Cubic Ti4Mn4Co4Sn3Ge from first principles

This crystal was derived from TiMnCoGe (F-43m) by replacing 75% of the Ge by Sn in an ordered pattern.

Structure relaxed by HSE06 in a DFT program. Relaxed separately: r2SCAN, the machine-learned potential MACE-MPA-0 and r2SCAN+rVV10.

Computing times, on virtual CPUs of a shared AMD EPYC server
Method | k-points | One run
HSE06 | 4×4×4 | 2.3 min on 4 CPUs
r2SCAN | 4×4×4 | 54 s on 1 CPU
r2SCAN+rVV10 | 4×4×4 | 39 s on 1 CPU
HSEsol | 3×3×3 | 89 s on 2 CPUs
MACE-MPA-0 | n/a | under 1 s on 1 CPU
One run is the wall time to compute the 16-atom cell from scratch, at fixed geometry with those k-points, plus any analysis of its bands, orbitals and charges, which differs between methods.

The properties listed below are for a state with no moment on Co or Mn. The formation energy's elemental references include antiferromagnetic fcc Mn.

The crystal is cubic, P-43m (No. 215), with a = 5.940 Å. Its sites are Ti 3d (0, 0, 1/2), 1b (1/2, 1/2, 1/2); Mn 4e (0.245, 0.245, 0.755); Co 4e (0.245, 0.245, 0.245); Sn 3c (0, 1/2, 1/2); Ge 1a (0, 0, 0).

Band gap (eV): HSE06 gives 1.02, r2SCAN gives 0.20, r2SCAN+rVV10 gives 0.21
Formation energy (eV/atom): HSE06 gives 0.084, r2SCAN gives −0.186, MACE-MPA-0 gives −0.276, r2SCAN+rVV10 gives −0.230
Volume per atom (Å³): HSE06 gives 13.10, r2SCAN gives 13.25, MACE-MPA-0 gives 13.94, r2SCAN+rVV10 gives 13.14
Bulk modulus (GPa): MACE-MPA-0 gives 144
Shear modulus (GPa): MACE-MPA-0 gives 72
Debye temperature from elasticity (K): MACE-MPA-0 gives 414

PBEsol in a DFT program disagrees on the shear modulus, giving 107 GPa.

At 0 K, PBEsol in a DFT program finds no imaginary vibration at the zone centre. In HSE06 it is unstable against its elements.